TaW3S2Se6 (Pm)

The starting structure is that of WSe2 (P6_3/mmc), with 1/4 of the W replaced by Ta and 1/4 of the Se replaced by S in one ordered arrangement.

We optimised the atoms and lattice with plane-wave PBE+D3(BJ) in GPAW, keeping the symmetry.

Computing times, on virtual CPUs of a shared server
Method | k-points | One run
PBE+D3(BJ) (GPAW) | 5×9×2 | 2 min on 6 CPUs
r2SCAN (VASP) | 5×9×2 | not given
One run is the wall time to compute the 12-atom cell from scratch, at fixed geometry with those k-points, plus any analysis of its bands, orbitals and charges, which differs between methods.

The density of states is a broadened average over interpolated bands, and can be 20% or more from the value at the Fermi level itself. The formation energy's elemental references include the S8 molecule. The k-mesh alone can make changes of about 3% in the density of states, so its trend here is hardly resolved.

data_TaW3S2Se6
_symmetry_space_group_name_H-M 'Pm'
_symmetry_Int_Tables_number 6
_cell_length_a 5.688
_cell_length_b 3.281
_cell_length_c 12.513
_cell_angle_alpha 90
_cell_angle_beta 90.01
_cell_angle_gamma 90
loop_
_atom_site_label
_atom_site_fract_x
_atom_site_fract_y
_atom_site_fract_z
S1 0.8334 0.5 0.1218
S2 0.3331 0 0.1219
Se1 0.6694 0 0.6182
Se2 0.8333 0.5 0.3783
Se3 0.6695 0 0.8866
Se4 0.1641 0.5 0.6139
Se5 0.3335 0 0.3783
Se6 0.1643 0.5 0.8907
Ta1 0.3272 0 0.7525
W1 0.6667 0 0.2427
W2 0.8389 0.5 0.7524
W3 0.1665 0.5 0.2428

Method | Formation energy (eV/atom) | Volume per atom (Å³) | Density of states within 0.4 eV of E_F (states/eV per atom)
PBE+D3(BJ) | −0.704 | 19.46 | 0.25

It has no band gap in PBE+D3(BJ), and the states at the Fermi level are mainly W d, Ta d and Se p. The tight-binding model GFN1-xTB disagrees on the volume per atom, giving 18.05 Å³.